Relaxed structures: VRuCoPt

One point defect at a time was put into VRuCoPt: Ru-on-V antisite; Pt-on-V antisite; Pt vacancy. The perfect cell has 32 atoms. Its lattice was held, and the atoms relaxed.

A neutral Ru-on-V antisite in VRuCoPt (Pmmm), 32-atom cell, relaxed in r2SCAN:
{"group": "Fmmm", "cell": {"a": 7.717, "b": 14.448, "c": 14.739}, "sites": [["Co", "16j", 0.25, 0.25, 0.1258], ["Co", "16n", 0.2487, 0, 0.1241], ["Pt", "16k", 0.25, 0.1249, 0.25], ["Pt", "16o", 0.2484, 0.1257, 0.5], ["Ru", "4a", 0, 0, 0], ["Ru", "16m", 0, 0.1239, 0.3744], ["Ru", "16m", 0, 0.1276, 0.125], ["V", "4b", 0, 0, 0.5], ["V", "8c", 0, 0.25, 0.25], ["V", "8h", 0, 0.2496, 0.5], ["V", "8i", 0, 0, 0.2517]]}

A neutral Ru-on-V antisite in VRuCoPt (Pmmm), 32-atom cell, relaxed in PBEsol:
{"group": "Fmmm", "cell": {"a": 7.657, "b": 14.429, "c": 14.674}, "sites": [["Co", "16j", 0.25, 0.25, 0.1258], ["Co", "16n", 0.2484, 0, 0.1242], ["Pt", "16k", 0.25, 0.1249, 0.25], ["Pt", "16o", 0.2485, 0.1258, 0.5], ["Ru", "4a", 0, 0, 0], ["Ru", "16m", 0, 0.1242, 0.3746], ["Ru", "16m", 0, 0.1269, 0.1251], ["V", "4b", 0, 0, 0.5], ["V", "8c", 0, 0.25, 0.25], ["V", "8h", 0, 0.2493, 0.5], ["V", "8i", 0, 0, 0.2508]]}

A neutral Pt-on-V antisite in VRuCoPt (Pmmm), 32-atom cell, relaxed in r2SCAN:
{"group": "Fmmm", "cell": {"a": 7.717, "b": 14.448, "c": 14.739}, "sites": [["Co", "16j", 0.25, 0.25, 0.1264], ["Co", "16n", 0.2462, 0, 0.3744], ["Pt", "4a", 0, 0, 0], ["Pt", "16k", 0.25, 0.1248, 0.25], ["Pt", "16o", 0.2463, 0.1273, 0.5], ["Ru", "16m", 0, 0.1236, 0.3738], ["Ru", "16m", 0, 0.1305, 0.1257], ["V", "4b", 0, 0, 0.5], ["V", "8c", 0, 0.25, 0.25], ["V", "8h", 0, 0.2496, 0.5], ["V", "8i", 0, 0, 0.2541]]}

A neutral Pt-on-V antisite in VRuCoPt (Pmmm), 32-atom cell, relaxed in PBEsol:
{"group": "Fmmm", "cell": {"a": 7.657, "b": 14.429, "c": 14.674}, "sites": [["Co", "16j", 0.25, 0.25, 0.1263], ["Co", "16n", 0.247, 0, 0.3745], ["Pt", "4a", 0, 0, 0], ["Pt", "16k", 0.25, 0.1248, 0.25], ["Pt", "16o", 0.2464, 0.1273, 0.5], ["Ru", "16m", 0, 0.1239, 0.374], ["Ru", "16m", 0, 0.1296, 0.126], ["V", "4b", 0, 0, 0.5], ["V", "8c", 0, 0.25, 0.25], ["V", "8h", 0, 0.2492, 0.5], ["V", "8i", 0, 0, 0.2528]]}

A neutral Pt vacancy in VRuCoPt (Pmmm), 32-atom cell, relaxed in r2SCAN:
{"group": "Fmmm", "cell": {"a": 7.717, "b": 14.448, "c": 14.739}, "sites": [["Co", "16m", 0, 0.1254, 0.3742], ["Co", "16m", 0, 0.1256, 0.1256], ["Pt", "4b", 0, 0, 0.5], ["Pt", "8c", 0, 0.25, 0.25], ["Pt", "8h", 0, 0.2488, 0.5], ["Pt", "8i", 0, 0, 0.252], ["Ru", "16j", 0.25, 0.25, 0.1258], ["Ru", "16n", 0.2393, 0, 0.1196], ["V", "16k", 0.25, 0.1268, 0.25], ["V", "16o", 0.2366, 0.1193, 0]]}

A neutral Pt vacancy in VRuCoPt (Pmmm), 32-atom cell, relaxed in PBEsol:
{"group": "Fmmm", "cell": {"a": 7.657, "b": 14.429, "c": 14.674}, "sites": [["Co", "16m", 0, 0.1253, 0.1259], ["Co", "16m", 0, 0.1256, 0.3743], ["Pt", "4a", 0, 0, 0], ["Pt", "8c", 0, 0.25, 0.25], ["Pt", "8h", 0, 0.2485, 0], ["Pt", "8i", 0, 0, 0.248], ["Ru", "16j", 0.25, 0.25, 0.1255], ["Ru", "16n", 0.2392, 0, 0.38], ["V", "16k", 0.25, 0.1265, 0.25], ["V", "16o", 0.2367, 0.1195, 0.5]]}
